Relaxed structures: TiMo7N8

The amount of Sb in TiMo7N8 was varied, by putting it in place of one Mo atom (site 3 of 4) in cells of 48 and 16 atoms. In each cell the atoms and the lattice relaxed.

TiMo7N8 (P-6m2), relaxed in PBEsol:
{"group": "P-6m2", "cell": {"a": 2.83, "c": 22.524}, "sites": [["Mo", "1a", 0, 0, 0], ["Mo", "2g", 0, 0, 0.1257], ["Mo", "2g", 0, 0, 0.2511], ["Mo", "2g", 0, 0, 0.3775], ["N", "2h", "1/3", "2/3", 0.1901], ["N", "2h", "1/3", "2/3", 0.3107], ["N", "2i", "2/3", "1/3", 0.0605], ["N", "2i", "2/3", "1/3", 0.4389], ["Ti", "1b", 0, 0, 0.5]]}

TiMo7N8 (P-6m2), relaxed in HSEsol:
{"group": "P-6m2", "cell": {"a": 2.807, "c": 22.429}, "sites": [["Mo", "1a", 0, 0, 0], ["Mo", "2g", 0, 0, 0.1254], ["Mo", "2g", 0, 0, 0.2509], ["Mo", "2g", 0, 0, 0.3776], ["N", "2h", "1/3", "2/3", 0.1907], ["N", "2h", "1/3", "2/3", 0.3099], ["N", "2i", "2/3", "1/3", 0.0601], ["N", "2i", "2/3", "1/3", 0.4391], ["Ti", "1b", 0, 0, 0.5]]}

TiMo7N8 (P-6m2), relaxed in HSE06:
{"group": "P-6m2", "cell": {"a": 2.823, "c": 22.551}, "sites": [["Mo", "1a", 0, 0, 0], ["Mo", "2g", 0, 0, 0.1253], ["Mo", "2g", 0, 0, 0.2509], ["Mo", "2g", 0, 0, 0.3776], ["N", "2h", "1/3", "2/3", 0.1909], ["N", "2h", "1/3", "2/3", 0.3097], ["N", "2i", "2/3", "1/3", 0.06], ["N", "2i", "2/3", "1/3", 0.4391], ["Ti", "1b", 0, 0, 0.5]]}

Sb substituting for Mo (site 3 of 4) in TiMo7N8 (P-6m2), 4.76% Sb, relaxed in r2SCAN:
{"group": "P31m", "cell": {"a": 4.935, "c": 23.029}, "sites": [["Mo", "1a", 0, 0, 0.2561], ["Mo", "1a", 0, 0, 0.3816], ["Mo", "1a", 0, 0, 0.6223], ["Mo", "1a", 0, 0, 0.747], ["Mo", "1a", 0, 0, 0.8708], ["Mo", "1a", 0, 0, 0.9949], ["Mo", "2b", "1/3", "2/3", 0.126], ["Mo", "2b", "1/3", "2/3", 0.2571], ["Mo", "2b", "1/3", "2/3", 0.3815], ["Mo", "2b", "1/3", "2/3", 0.6223], ["Mo", "2b", "1/3", "2/3", 0.747], ["Mo", "2b", "1/3", "2/3", 0.8705], ["Mo", "2b", "1/3", "2/3", 0.9939], ["N", "3c", 0, 0.3335, 0.8066], ["N", "3c", 0, 0.3335, 0.6887], ["N", "3c", 0, 0.3341, 0.3151], ["N", "3c", 0, 0.3471, 0.1999], ["N", "3c", 0, 0.6536, 0.0508], ["N", "3c", 0, 0.6663, 0.9348], ["N", "3c", 0, 0.6667, 0.5619], ["N", "3c", 0, 0.6667, 0.4419], ["Sb", "1a", 0, 0, 0.1253], ["Ti", "1a", 0, 0, 0.502], ["Ti", "2b", "1/3", "2/3", 0.5019]]}

Sb substituting for Mo (site 3 of 4) in TiMo7N8 (P-6m2), 4.76% Sb, relaxed in PBEsol:
{"group": "P31m", "cell": {"a": 4.911, "c": 22.834}, "sites": [["Mo", "1a", 0, 0, 0.0047], ["Mo", "1a", 0, 0, 0.1289], ["Mo", "1a", 0, 0, 0.2528], ["Mo", "1a", 0, 0, 0.3774], ["Mo", "1a", 0, 0, 0.619], ["Mo", "1a", 0, 0, 0.7443], ["Mo", "2b", "1/3", "2/3", 0.0059], ["Mo", "2b", "1/3", "2/3", 0.1293], ["Mo", "2b", "1/3", "2/3", 0.2529], ["Mo", "2b", "1/3", "2/3", 0.3774], ["Mo", "2b", "1/3", "2/3", 0.6189], ["Mo", "2b", "1/3", "2/3", 0.7432], ["Mo", "2b", "1/3", "2/3", 0.8744], ["N", "3c", 0, 0.3333, 0.5584], ["N", "3c", 0, 0.3333, 0.4379], ["N", "3c", 0, 0.3336, 0.0654], ["N", "3c", 0, 0.3477, 0.9483], ["N", "3c", 0, 0.6521, 0.8009], ["N", "3c", 0, 0.666, 0.6846], ["N", "3c", 0, 0.6664, 0.3116], ["N", "3c", 0, 0.6665, 0.1928], ["Sb", "1a", 0, 0, 0.8745], ["Ti", "1a", 0, 0, 0.4982], ["Ti", "2b", "1/3", "2/3", 0.4982]]}

Sb substituting for Mo (site 3 of 4) in TiMo7N8 (P-6m2), 4.76% Sb, relaxed in HSE06:
{"group": "P31m", "cell": {"a": 4.901, "c": 22.871}, "sites": [["Mo", "1a", 0, 0, 0.005], ["Mo", "1a", 0, 0, 0.1292], ["Mo", "1a", 0, 0, 0.2529], ["Mo", "1a", 0, 0, 0.3775], ["Mo", "1a", 0, 0, 0.6185], ["Mo", "1a", 0, 0, 0.7438], ["Mo", "2b", "1/3", "2/3", 0.0062], ["Mo", "2b", "1/3", "2/3", 0.1295], ["Mo", "2b", "1/3", "2/3", 0.253], ["Mo", "2b", "1/3", "2/3", 0.3774], ["Mo", "2b", "1/3", "2/3", 0.6186], ["Mo", "2b", "1/3", "2/3", 0.7431], ["Mo", "2b", "1/3", "2/3", 0.8753], ["N", "3c", 0, 0.3332, 0.5582], ["N", "3c", 0, 0.3333, 0.438], ["N", "3c", 0, 0.3338, 0.0648], ["N", "3c", 0, 0.3468, 0.9491], ["N", "3c", 0, 0.6532, 0.7999], ["N", "3c", 0, 0.6655, 0.6854], ["N", "3c", 0, 0.6664, 0.311], ["N", "3c", 0, 0.6665, 0.1936], ["Sb", "1a", 0, 0, 0.8736], ["Ti", "1a", 0, 0, 0.4979], ["Ti", "2b", "1/3", "2/3", 0.498]]}

Sb substituting for Mo (site 3 of 4) in TiMo7N8 (P-6m2), 14.3% Sb, relaxed in r2SCAN:
16
Lattice="2.8826 0 0 -1.4413 2.4949 -0.0871 0 -0.8336 23.8261" pbc="T T T"
Mo 1.339 1.891 0.424
N 1.339 0.275 1.849
Mo 1.339 1.989 3.247
N -0.102 1.209 4.74
Mo 1.339 2.088 6.073
N -0.102 1.303 7.44
Mo 2.781 -0.308 9.003
N 1.339 0.572 10.357
Ti -0.102 -0.211 11.761
N 1.339 0.668 13.106
Mo -0.102 -0.115 14.523
N -0.102 1.6 15.957
Mo -0.102 -0.016 17.358
N -0.102 1.69 18.521
Sb 1.339 -0.727 20.84
N 1.339 -0.649 23.09

Sb substituting for Mo (site 3 of 4) in TiMo7N8 (P-6m2), 14.3% Sb, relaxed in PBEsol:
16
Lattice="2.8658 0 0 -1.4329 2.4803 -0.0865 0 -0.8278 23.7069" pbc="T T T"
Mo 1.332 1.881 0.438
N 1.332 0.275 1.86
Mo 1.332 1.978 3.242
N -0.101 1.202 4.713
Mo 1.332 2.076 6.046
N -0.101 1.296 7.413
Mo 2.764 -0.306 8.952
N 1.332 0.569 10.299
Ti -0.101 -0.21 11.695
N 1.332 0.665 13.036
Mo -0.101 -0.114 14.444
N -0.101 1.591 15.859
Mo -0.101 -0.016 17.259
N -0.101 1.68 18.418
Sb 1.332 -0.722 20.738
N 1.332 -0.643 22.988

Sb substituting for Mo (site 3 of 4) in TiMo7N8 (P-6m2), 14.3% Sb, relaxed in HSEsol:
16
Lattice="2.8442 0 0 -1.4221 2.4616 -0.0859 0 -0.8204 23.5696" pbc="T T T"
Mo 1.322 1.866 0.425
N 1.322 0.272 1.828
Mo 1.322 1.963 3.214
N -0.101 1.194 4.698
Mo 1.322 2.061 6.008
N -0.101 1.286 7.359
Mo 2.744 -0.303 8.903
N 1.322 0.566 10.245
Ti -0.101 -0.208 11.632
N 1.322 0.66 12.963
Mo -0.101 -0.112 14.365
N -0.101 1.58 15.783
Mo -0.101 -0.014 17.166
N -0.101 1.669 18.319
Sb 1.322 -0.715 20.62
N 1.322 -0.638 22.845

Sb substituting for Mo (site 3 of 4) in TiMo7N8 (P-6m2), 14.3% Sb, relaxed in HSE06:
16
Lattice="2.8607 0 0 -1.4304 2.476 -0.0864 0 -0.8256 23.6929" pbc="T T T"
Mo 1.329 1.877 0.427
N 1.329 0.273 1.834
Mo 1.329 1.975 3.228
N -0.101 1.2 4.725
Mo 1.329 2.073 6.039
N -0.101 1.294 7.392
Mo 2.76 -0.305 8.95
N 1.329 0.569 10.297
Ti -0.101 -0.209 11.694
N 1.329 0.664 13.033
Mo -0.101 -0.113 14.441
N -0.101 1.589 15.87
Mo -0.101 -0.015 17.257
N -0.101 1.678 18.413
Sb 1.329 -0.72 20.727
N 1.329 -0.642 22.965
